Zn3S2Te (R3m)

The starting structure is that of ZnS (R3m), with 1/3 of the S replaced by Te in one ordered arrangement.

Method
Our DFT code relaxed the cell in r2SCAN, with our DFT code's soft PAW datasets, plane waves to 500 eV, Gaussian smearing of 0.02 eV. That geometry also served for the hybrid HSE06 (VASP).

Computing times, on virtual CPUs of a shared AMD EPYC server
Method | k-points | One run
r2SCAN (our DFT code) | 7×7×7 | 77 s on 1 CPU
mBJ (VASP) | 7×7×7 | not given
HSE06 (VASP) | 4×4×4 | not given
HISS (our DFT code) | 4×4×4 | 74 s on 1 CPU
One run is the wall time to compute the 6-atom cell from scratch, at fixed geometry with those k-points, plus any analysis of its bands, orbitals and charges, which differs between methods.

Spin-orbit coupling is left out of the properties listed below, though the crystal holds Te. The formation energy's elemental references include the S8 molecule. For the thermal conductivity, force constants were fitted to randomly displaced supercells, with k-meshes of their own, for the phonons' Boltzmann equation with three-phonon, four-phonon and isotope scattering. The crystal is perfect, ordered and at its 0 K volume, and conduction and scattering by electrons are left out. With r2SCAN or PBEsol, half of about 90 measured crystals came within a fifth and nine in ten within a factor of 2, not counting the softest and most anharmonic, for which no value is given. A random alloy can conduct several times less than an ordered one, and tens of times less if its masses differ widely. A learned potential lacks long-range dipole forces, and is typically 10 to 25% from DFT.

Properties
Property | Method and value
Band gap (eV) | r2SCAN gives 0.83, HSE06 gives 1.32
Formation energy (eV/atom) | r2SCAN gives −0.776
Volume per atom (Å³) | r2SCAN gives 22.45
Mean lattice thermal conductivity at 300 K (W/(m K)) | r2SCAN gives 10.95

In r2SCAN the gap is direct; the valence edge is mainly Te p; the conduction edge is mainly Zn s and S s. LDA in the program Quantum ESPRESSO disagrees on the band gap, giving 0.15 eV. vdW-DF3-opt1 typically makes a semiconductor's gap 1.2 eV too narrow. VdW-DF3-opt1 in the program Quantum ESPRESSO disagrees on the band gap, giving 0.19 eV.

Stability
At 0 K, r2SCAN finds no imaginary vibration at the zone centre.

Structure
data_Zn3S2Te
_symmetry_space_group_name_H-M 'R3m'
_symmetry_Int_Tables_number 160
_cell_length_a 3.985
_cell_length_b 3.985
_cell_length_c 29.394
_cell_angle_alpha 90
_cell_angle_beta 90
_cell_angle_gamma 120
loop_
_atom_site_label
_atom_site_fract_x
_atom_site_fract_y
_atom_site_fract_z
S1 0 0 0.9126
S2 0 0 0.4757
Zn1 0 0 0.9915
Zn2 0 0 0.7855
Zn3 0 0 0.5555
Te1 0 0 0.6958